Relaxed structures: SrRuO3

Biaxial strain was applied to SrRuO3 in the (001) plane. Positive strain is tensile. Indices refer to the conventional cell of the ordered crystal (I4/mcm). The atoms and the rest of the lattice relaxed, so that the only stress is the imposed one.

SrRuO3 (I4/mcm), -1% biaxial strain in the (001) plane, spin-polarized, relaxed in PBEsol:
{"group": "I4/mcm", "cell": {"a": 5.427, "c": 7.972}, "sites": [["O", "4a", 0, 0, 0.25], ["O", "8h", 0.1998, 0.3002, 0.5], ["Ru", "4c", 0, 0, 0], ["Sr", "4b", 0, 0.5, 0.25]]}

SrRuO3 (I4/mcm), -0.5% biaxial strain in the (001) plane, spin-polarized, relaxed in PBEsol:
{"group": "I4/mcm", "cell": {"a": 5.454, "c": 7.938}, "sites": [["O", "4a", 0, 0, 0.25], ["O", "8h", 0.2014, 0.2986, 0.5], ["Ru", "4c", 0, 0, 0], ["Sr", "4b", 0, 0.5, 0.25]]}

SrRuO3 (I4/mcm), +0.5% biaxial strain in the (001) plane, spin-polarized, relaxed in PBEsol:
{"group": "I4/mcm", "cell": {"a": 5.509, "c": 7.872}, "sites": [["O", "4a", 0, 0, 0.25], ["O", "8h", 0.2043, 0.2957, 0.5], ["Ru", "4c", 0, 0, 0], ["Sr", "4b", 0, 0.5, 0.25]]}

SrRuO3 (I4/mcm), +1% biaxial strain in the (001) plane, spin-polarized, relaxed in PBEsol:
{"group": "I4/mcm", "cell": {"a": 5.536, "c": 7.839}, "sites": [["O", "4a", 0, 0, 0.25], ["O", "8h", 0.2055, 0.2945, 0.5], ["Ru", "4c", 0, 0, 0], ["Sr", "4b", 0, 0.5, 0.25]]}

SrRuO3 (I4/mcm), +1% biaxial strain in the (001) plane, other dimensions held, spin-polarized, relaxed in PBEsol:
{"group": "I4/mcm", "cell": {"a": 5.536, "c": 7.905}, "sites": [["O", "4a", 0, 0, 0.25], ["O", "8h", 0.205, 0.295, 0.5], ["Ru", "4c", 0, 0, 0], ["Sr", "4b", 0, 0.5, 0.25]]}
